Relaxed structures: Se

Films of Se were cut with (001), (010), (100) or (110) faces. Each has the bulk's composition, and bare surfaces. The in-plane lattice was held at the bulk's, and all atoms relaxed.

Se (Cmcm), relaxed in PBEsol (GPAW):
{"group": "Cmcm", "cell": {"a": 12.273, "b": 3.837, "c": 5.575}, "sites": [["Se", "4c", 0, 0.4585, 0.75], ["Se", "8g", 0.1631, 0.027, 0.75]]}

Se (Cmcm), relaxed in OFR2 (VASP):
{"group": "Cmcm", "cell": {"a": 12.304, "b": 3.907, "c": 5.61}, "sites": [["Se", "4c", 0, 0.4479, 0.75], ["Se", "8g", 0.16, 0.0354, 0.75]]}

The (001) surface of Se (Cmcm), 11.3 Å film, relaxed in PBEsol (GPAW):
12
Lattice="3.8355 0 0 -1.9177 6.138 0 0 0 21.5085" pbc="T T F"
Se 2.62 0 6.103
Se 0.241 1.876 6.472
Se 2.158 4.262 6.472
Se 0.538 1.861 8.933
Se 2.455 4.277 8.933
Se 2.031 0 9.215
Se 3.723 0 12.294
Se 1.38 1.861 12.576
Se -0.538 4.277 12.576
Se 1.677 1.876 15.036
Se -0.241 4.262 15.036
Se 3.133 0 15.406

The (010) surface of Se (Cmcm), 7.8 Å film, relaxed in PBEsol (GPAW):
24
Lattice="5.5752 0 0 0 12.276 0 0 0 19.2475" pbc="T T F"
Se 0 0 6.396
Se 0 4.067 6.479
Se 0 8.209 6.479
Se 2.788 0 6.801
Se 2.788 3.749 6.762
Se 2.788 8.527 6.762
Se 0 6.138 7.591
Se 2.788 2.138 8.477
Se 2.788 10.138 8.477
Se 0 1.923 8.583
Se 0 10.353 8.583
Se 2.788 6.138 9.188
Se 0 0 10.06
Se 2.788 4.215 10.664
Se 2.788 8.061 10.664
Se 0 4 10.77
Se 0 8.276 10.77
Se 2.788 0 11.656
Se 0 6.138 12.446
Se 0 2.389 12.485
Se 0 9.887 12.485
Se 2.788 2.071 12.769
Se 2.788 10.205 12.769
Se 2.788 6.138 12.852

The (100) surface of Se (Cmcm), 12.4 Å film, relaxed in PBEsol (GPAW):
12
Lattice="3.8355 0 0 0 5.5752 0 0 0 23.2087" pbc="T T F"
Se 2.661 0 6.649
Se 3.092 2.788 6.649
Se 1.118 0 8.519
Se 0.8 2.788 8.519
Se 2.734 0 10.441
Se 3.019 2.788 10.441
Se 0.816 0 12.768
Se 1.102 2.788 12.768
Se 3.036 0 14.69
Se 2.717 2.788 14.69
Se 0.743 0 16.56
Se 1.174 2.788 16.56

The (110) surface of Se (Cmcm), 8.7 Å film, relaxed in PBEsol (GPAW):
14
Lattice="5.5752 0 0 0 6.4306 0 0 0 20.8248" pbc="T T F"
Se 0 0.201 6.792
Se 2.788 0.202 6.791
Se 0 2.388 7.95
Se 2.788 2.388 7.948
Se 0 5.08 9.218
Se 2.788 5.081 9.218
Se 0 1.461 10.413
Se 2.788 1.462 10.412
Se 0 4.272 11.607
Se 2.788 4.273 11.607
Se 0 0.535 12.876
Se 2.788 0.535 12.875
Se 0 2.721 14.034
Se 2.788 2.722 14.033
